Relaxed structures: Cu2O

Hydrostatic pressure was applied to Cu2O. The atoms and the lattice relaxed at each pressure.

Cu2O (Pn-3m), relaxed in TPSS (VASP):
{"group": "Pn-3m", "origin": 2, "cell": {"a": 4.287}, "sites": [["Cu", "4c", 0, 0, 0.5], ["O", "2a", 0.25, 0.25, 0.25]]}

Cu2O (Pn-3m), at 4 GPa, relaxed in TPSS (VASP):
{"group": "Pn-3m", "origin": 2, "cell": {"a": 4.243}, "sites": [["Cu", "4c", 0, 0, 0.5], ["O", "2a", 0.25, 0.25, 0.25]]}

Cu2O (Pn-3m), at 8 GPa, relaxed in TPSS (VASP):
{"group": "Pn-3m", "origin": 2, "cell": {"a": 4.204}, "sites": [["Cu", "4c", 0, 0, 0.5], ["O", "2a", 0.25, 0.25, 0.25]]}

Cu2O (Pn-3m), at 16 GPa, relaxed in TPSS (VASP):
{"group": "Pn-3m", "origin": 2, "cell": {"a": 4.141}, "sites": [["Cu", "4c", 0, 0, 0.5], ["O", "2a", 0.25, 0.25, 0.25]]}
